Tetragonal Ti2RuNi2Ag5 from first principles

This crystal was built from Ti2RuNi2Al5 (P4/mmm; itself made from NiAl by substitution) by replacing Al by Ag.

Method
Our DFT code relaxed the cell in r2SCAN, with our DFT code's soft PAW datasets, plane waves to 500 eV, Gaussian smearing of 0.1 eV. That geometry also served for the hybrid HSE06 (our DFT code). A copy was also relaxed with PBEsol (our DFT code).

Computing times, on virtual CPUs of a shared AMD EPYC server
Method | k-points | One run
r2SCAN (our DFT code) | 12×12×2 | 2.1 min on 2 CPUs
r2SCAN (GPAW) | 12×12×2 | not given
PBEsol (our DFT code) | 12×12×2 | 2 min on 1 CPU
HSE06 (our DFT code) | 11×11×2 | 2 min on 16 CPUs
One run is the wall time to compute the 10-atom cell from scratch, at fixed geometry with those k-points, plus any analysis of its bands, orbitals and charges, which differs between methods.

The cell's proportions changed by 31% as it relaxed. A machine-learned potential finds that this structure, once disturbed, distorts and gains at least 9 meV per atom. r2SCAN tends to overstate a metal's moments. HSE06 tends to make a metal's bands too wide and its moments too large, so a GGA is often nearer to measurement. Bulk Ti2RuNi2Ag5 was computed with parallel spins. At its relaxed geometry under PBEsol, one antiparallel start ends within 15 meV per magnetic atom, so the true order is left open. That test may not hold for r2SCAN, which finds much larger moments.

Structure
The crystal is tetragonal (P4/mmm). Its primitive cell in POSCAR format:
Ti2RuNi2Ag5
1.0
2.7797 0 0
0 2.7797 0
0 0 19.9514
Ag Ti Ni Ru
5 2 2 1
Direct
0.5 0.5 0.7144
0.5 0.5 0.8954
0.5 0.5 0.1046
0.5 0.5 0.2856
0.5 0.5 0.5
0 0 0.6073
0 0 0.3927
0 0 0.8053
0 0 0.1947
0 0 0

Stability
At 0 K, PBEsol finds no imaginary vibration at the zone centre, though the machine-learned potential PET-OMat-S finds it unstable, with imaginary vibration in a supercell of 40 atoms (down to 59i cm⁻¹). In r2SCAN it is unstable against its elements.

Properties
Property | r2SCAN | HSE06 | PBEsol
Formation energy (eV/atom) | 0.289 | n/a | 0.263
Spin moment per atom (μB) | 0.44 | 0.66 | 0.16
Volume per atom (Å³) | 15.42 | n/a | 14.82
Bulk modulus (GPa) | n/a | n/a | 144

It has no band gap in r2SCAN, and the states at the Fermi level are mainly Ni d and Ti d. It has none in HSE06 either.